Computed properties of Zr3Nb2Se10 (C2/m)

This crystal was modelled from Hf3Pt2Se10 (C2/m; itself made from HfSe2 by substitution) by replacing Hf by Zr, then replacing Pt by Nb.

The geometry is from r2SCAN+D3(BJ) (VASP, 500 eV cutoff) under symmetry constraints. Single-point runs followed with TASK (VASP). Values from rev-vdW-DF2 (VASP) follow a separate relaxation.

Computing times, on virtual CPUs of a shared AMD EPYC server
Method | k-points | One run
r2SCAN+D3(BJ) (VASP) | 8×8×2 | not given
r2SCAN+D3(BJ) (GPAW) | 8×8×2 | 22 min on 8 CPUs
rev-vdW-DF2 (VASP) | 8×8×2 | not given
TASK (VASP) | 8×8×2 | not given
sX-LDA (VASP) | 5×5×1 | not given
HSE06+D3(BJ) (VASP) | 5×5×1 | not given
PBEsol+DMFT (w2dynamics) | 10×10×2 | not given
One run is the wall time to compute the 15-atom cell from scratch, at fixed geometry with those k-points, plus any analysis of its bands, orbitals and charges, which differs between methods. DMFT's k-points and times are for primitive cells, which can have fewer atoms, and one run covers its bands and all the iterations of its loop.

TASK is a meta-GGA for band gaps, whose exchange depends strongly on the kinetic energy density, with LDA correlation. The density of states is a broadened average over interpolated bands, and can be 20% or more from the value at the Fermi level itself.

Property | r2SCAN+D3(BJ) | rev-vdW-DF2 | TASK
Formation energy (eV/atom) | −1.305 | −1.141 | n/a
Volume per atom (Å³) | 23.94 | 23.51 | n/a
Density of states within 0.4 eV of E_F (states/eV per atom) | 0.34 | 0.38 | 0.30

It has no band gap in r2SCAN+D3(BJ), and the states at the Fermi level are mainly Nb d and Se p. The tight-binding model GFN1-xTB has no result, as it relaxes the crystal to another structure. Dynamical mean-field theory (PBEsol+DMFT in w2dynamics; U = 3 eV and J = 0.48 eV on Nb d; a static U of 3 eV on Se p) describes the paramagnet at 600 K. Such results depend on U and J, and some true Mott insulators stay metals. The paramagnet is a Fermi liquid. It has a mass enhancement of 1.1 and no large unscreened d moment.

Monoclinic, C2/m (No. 12), with a = 13.891 Å, b = 3.658 Å, c = 14.135 Å, β = 91.0°
Se 4i (0.3616, 0, 0.0168), 4i (0.7544, 0, 0.2239), 4i (0.0308, 0, 0.1886), 4i (0.1586, 0, 0.4141), 4i (0.4284, 0, 0.3925)
Zr 4i (0.3917, 0, 0.2065), 2a (0, 0, 0)
Nb 4i (0.2076, 0, 0.5902)